Relaxed structures: V2NiRu7Si6

Biaxial strain was applied to V2NiRu7Si6 in the (001) plane. Positive strain is tensile. Indices refer to the conventional cell of the ordered crystal (Fmm2). On the tetragonal axes of the simpler crystal in which Ni and Ru aren't told apart, (001) is of the type {001}. The atoms and the rest of the lattice relaxed, so that the only stress is the imposed one.

V2NiRu7Si6 (Fmm2), relaxed in r2SCAN (VASP):
{"group": "Fmm2", "cell": {"a": 8.221, "b": 8.23, "c": 11.8}, "sites": [["Ni", "4a", 0, 0, 0.9033], ["Ru", "4a", 0, 0, 0.132], ["Ru", "4a", 0, 0, 0.378], ["Ru", "4a", 0, 0, 0.6189], ["Ru", "8b", 0.25, 0.25, 0.1149], ["Ru", "8b", 0.25, 0.25, 0.3697], ["Si", "8c", 0, 0.2442, 0.9974], ["Si", "8d", 0.2436, 0, 0.7502], ["Si", "8d", 0.2476, 0, 0.9993], ["V", "8c", 0, 0.2375, 0.7524]]}

V2NiRu7Si6 (Fmm2), -0.75% biaxial strain in the (001) plane, relaxed in r2SCAN (VASP):
{"group": "Fmm2", "cell": {"a": 8.158, "b": 8.168, "c": 11.883}, "sites": [["Ni", "4a", 0, 0, 0.5961], ["Ru", "4a", 0, 0, 0.1223], ["Ru", "4a", 0, 0, 0.3676], ["Ru", "4a", 0, 0, 0.882], ["Ru", "8b", 0.25, 0.25, 0.1301], ["Ru", "8b", 0.25, 0.25, 0.3854], ["Si", "8c", 0, 0.2447, 0.5024], ["Si", "8d", 0.2434, 0, 0.7499], ["Si", "8d", 0.2478, 0, 0.5007], ["V", "8c", 0, 0.237, 0.7476]]}

V2NiRu7Si6 (Fmm2), -0.75% biaxial strain in the (001) plane, relaxed in PBEsol (VASP):
{"group": "Fmm2", "cell": {"a": 8.121, "b": 8.142, "c": 11.867}, "sites": [["Ni", "4a", 0, 0, 0.903], ["Ru", "4a", 0, 0, 0.1322], ["Ru", "4a", 0, 0, 0.3772], ["Ru", "4a", 0, 0, 0.6177], ["Ru", "8b", 0.25, 0.25, 0.1152], ["Ru", "8b", 0.25, 0.25, 0.3708], ["Si", "8c", 0, 0.2453, 0.9975], ["Si", "8d", 0.2426, 0, 0.7502], ["Si", "8d", 0.2482, 0, 0.9995], ["V", "8c", 0, 0.2374, 0.7517]]}

V2NiRu7Si6 (Fmm2), -1.5% biaxial strain in the (001) plane, relaxed in r2SCAN (VASP):
{"group": "Fmm2", "cell": {"a": 8.096, "b": 8.106, "c": 11.973}, "sites": [["Ni", "4a", 0, 0, 0.9042], ["Ru", "4a", 0, 0, 0.1328], ["Ru", "4a", 0, 0, 0.3777], ["Ru", "4a", 0, 0, 0.6174], ["Ru", "8b", 0.25, 0.25, 0.1142], ["Ru", "8b", 0.25, 0.25, 0.3702], ["Si", "8c", 0, 0.2451, 0.9978], ["Si", "8d", 0.2433, 0, 0.7499], ["Si", "8d", 0.2481, 0, 0.9993], ["V", "8c", 0, 0.2366, 0.7524]]}

V2NiRu7Si6 (Fmm2), -1.5% biaxial strain in the (001) plane, relaxed in PBEsol (VASP):
{"group": "Fmm2", "cell": {"a": 8.059, "b": 8.08, "c": 11.958}, "sites": [["Ni", "4a", 0, 0, 0.5967], ["Ru", "4a", 0, 0, 0.1229], ["Ru", "4a", 0, 0, 0.3674], ["Ru", "4a", 0, 0, 0.8828], ["Ru", "8b", 0.25, 0.25, 0.1289], ["Ru", "8b", 0.25, 0.25, 0.3852], ["Si", "8c", 0, 0.2457, 0.5023], ["Si", "8d", 0.2424, 0, 0.7499], ["Si", "8d", 0.2483, 0, 0.5005], ["V", "8c", 0, 0.2371, 0.7482]]}

V2NiRu7Si6 (Fmm2), -2.25% biaxial strain in the (001) plane, relaxed in r2SCAN (VASP):
{"group": "Fmm2", "cell": {"a": 8.035, "b": 8.044, "c": 12.086}, "sites": [["Ni", "4a", 0, 0, 0.5955], ["Ru", "4a", 0, 0, 0.1223], ["Ru", "4a", 0, 0, 0.3665], ["Ru", "4a", 0, 0, 0.8829], ["Ru", "8b", 0.25, 0.25, 0.1292], ["Ru", "8b", 0.25, 0.25, 0.3867], ["Si", "8c", 0, 0.2456, 0.502], ["Si", "8d", 0.2434, 0, 0.7502], ["Si", "8d", 0.2484, 0, 0.5006], ["V", "8c", 0, 0.2362, 0.7476]]}

V2NiRu7Si6 (Fmm2), -2.25% biaxial strain in the (001) plane, relaxed in PBEsol (VASP):
{"group": "Fmm2", "cell": {"a": 7.998, "b": 8.019, "c": 12.071}, "sites": [["Ni", "4a", 0, 0, 0.5965], ["Ru", "4a", 0, 0, 0.1228], ["Ru", "4a", 0, 0, 0.3668], ["Ru", "4a", 0, 0, 0.8831], ["Ru", "8b", 0.25, 0.25, 0.1285], ["Ru", "8b", 0.25, 0.25, 0.3861], ["Si", "8c", 0, 0.2462, 0.5021], ["Si", "8d", 0.2425, 0, 0.7501], ["Si", "8d", 0.2486, 0, 0.5005], ["V", "8c", 0, 0.2368, 0.7481]]}

V2NiRu7Si6 (Fmm2), -2.25% biaxial strain in the (001) plane, other dimensions held, relaxed in r2SCAN (VASP):
{"group": "Fmm2", "cell": {"a": 8.035, "b": 8.044, "c": 11.8}, "sites": [["Ni", "4a", 0, 0, 0.5983], ["Ru", "4a", 0, 0, 0.123], ["Ru", "4a", 0, 0, 0.3682], ["Ru", "4a", 0, 0, 0.883], ["Ru", "8b", 0.25, 0.25, 0.1289], ["Ru", "8b", 0.25, 0.25, 0.3843], ["Si", "8c", 0, 0.2446, 0.5024], ["Si", "8d", 0.2423, 0, 0.7496], ["Si", "8d", 0.2472, 0, 0.5009], ["V", "8c", 0, 0.2374, 0.7478]]}

V2NiRu7Si6 (Fmm2), -2.25% biaxial strain in the (001) plane, other dimensions held, relaxed in PBEsol (VASP):
{"group": "Fmm2", "cell": {"a": 7.998, "b": 8.019, "c": 11.784}, "sites": [["Ni", "4a", 0, 0, 0.5991], ["Ru", "4a", 0, 0, 0.1236], ["Ru", "4a", 0, 0, 0.3685], ["Ru", "4a", 0, 0, 0.8833], ["Ru", "8b", 0.25, 0.25, 0.128], ["Ru", "8b", 0.25, 0.25, 0.3838], ["Si", "8c", 0, 0.2452, 0.5024], ["Si", "8d", 0.2416, 0, 0.7495], ["Si", "8d", 0.2476, 0, 0.5007], ["V", "8c", 0, 0.2378, 0.7484]]}
